Computed properties of Ti5TaIn4 (P4/mmm)

The starting structure is a calculated one from the Alexandria database (agm006032275).

Method
r2SCAN: meta-GGA DFT (our DFT code), gave the structure
HSE06: hybrid DFT (our DFT code), at the r2SCAN geometry
PBEsol: plane-wave DFT (our DFT code), relaxed for itself
PET-OMat-S: machine-learned potential, relaxed for itself

Computing times, on virtual CPUs of a shared AMD EPYC server
Method | k-points | One run
r2SCAN (our DFT code) | 12×12×2 | 77 s on 1 CPU
r2SCAN (VASP) | 12×12×2 | not given
PBEsol (our DFT code) | 12×12×2 | 50 s on 1 CPU
r2SCAN+D3(BJ)-ATM (our DFT code) | 12×12×2 | 60 s on 1 CPU
HSE06 (our DFT code) | 11×11×2 | 44 s on 8 CPUs
HISS (our DFT code) | 11×11×2 | 65 s on 8 CPUs
PET-OMat-S | n/a | under 1 s on 1 CPU
One run is the wall time to compute the 10-atom cell from scratch, at fixed geometry with those k-points, plus any analysis of its bands, orbitals and charges, which differs between methods.

HSE06 tends to make a metal's bands too wide and its moments too large, so a GGA is often nearer to measurement. The density of states is a broadened average over interpolated bands, and can be 20% or more from the value at the Fermi level itself.

Properties
Property | r2SCAN | HSE06 | PBEsol | PET-OMat-S
Formation energy (eV/atom) | −0.187 | n/a | −0.153 | −0.110
Volume per atom (Å³) | 18.81 | n/a | 18.30 | 19.04
Bulk modulus (GPa) | n/a | n/a | 114 | 97
Density of states at E_F (states/eV per atom) | 0.84 | 0.50 | 1.00 | n/a
Shear modulus (GPa) | n/a | n/a | 47 | 40
Debye temperature from elasticity (K) | n/a | n/a | 308 | 284
Highest phonon at Γ (cm⁻¹) | n/a | n/a | 244 | 226

It has no band gap in r2SCAN, and the states at the Fermi level are mainly Ti d. It has none in HSE06 or HISS either.

Stability
At 0 K, PBEsol finds no imaginary vibration at the zone centre.

Structure
Tetragonal, P4/mmm (No. 123), with a = 2.978 Å, c = 21.217 Å
Ti 1a (0, 0, 0), 2g (0, 0, 0.1999), 2g (0, 0, 0.4047)
In 2h (1/2, 1/2, 0.1001), 2h (1/2, 1/2, 0.3000)
Ta 1d (1/2, 1/2, 1/2)